Relaxed structures: LaNiO3

In LaNiO3, every Ni atom was replaced by V, Mn or Co. Each began in the structure of LaNiO3, and the atoms and the lattice relaxed within its symmetry.

LaNiO3 (Imma), relaxed in r2SCAN (VASP):
{"group": "Imma", "cell": {"a": 5.38, "b": 7.571, "c": 5.462}, "sites": [["La", "4e", 0, 0.25, 0.4984], ["Ni", "4a", 0, 0, 0], ["O", "4e", 0, 0.25, 0.945], ["O", "8g", 0.25, 0.0283, 0.25]]}

LaVO3 (Imma), spin-polarized, relaxed in r2SCAN (VASP):
{"group": "Imma", "cell": {"a": 5.443, "b": 7.962, "c": 5.571}, "sites": [["La", "4e", 0, 0.25, 0.5044], ["O", "4e", 0, 0.25, 0.0825], ["O", "8g", 0.25, 0.0448, 0.75], ["V", "4a", 0, 0, 0]]}

LaVO3 (Imma), spin-polarized, relaxed in PBEsol (VASP):
{"group": "Imma", "cell": {"a": 5.453, "b": 7.758, "c": 5.532}, "sites": [["La", "4e", 0, 0.25, 0.493], ["O", "4e", 0, 0.25, 0.9211], ["O", "8g", 0.25, 0.043, 0.25], ["V", "4a", 0, 0, 0]]}

LaMnO3 (Imma), spin-polarized, unstable to distortion according to a learned potential, relaxed in r2SCAN (VASP):
{"group": "Imma", "cell": {"a": 5.504, "b": 7.808, "c": 5.576}, "sites": [["La", "4e", 0, 0.25, 0.4933], ["Mn", "4a", 0, 0, 0], ["O", "4e", 0, 0.25, 0.9239], ["O", "8g", 0.25, 0.0415, 0.25]]}

LaMnO3 (Imma), spin-polarized, unstable to distortion according to a learned potential, relaxed in PBEsol (VASP):
{"group": "Imma", "cell": {"a": 5.44, "b": 7.7, "c": 5.522}, "sites": [["La", "4e", 0, 0.25, 0.4942], ["Mn", "4a", 0, 0, 0], ["O", "4e", 0, 0.25, 0.9287], ["O", "8g", 0.25, 0.0388, 0.25]]}

LaCoO3 (Imma), spin-polarized, relaxed in r2SCAN (VASP):
{"group": "Imma", "cell": {"a": 5.37, "b": 7.741, "c": 5.476}, "sites": [["Co", "4a", 0, 0, 0], ["La", "4e", 0, 0.25, 0.5024], ["O", "4e", 0, 0.25, 0.0622], ["O", "8g", 0.25, 0.0337, 0.75]]}
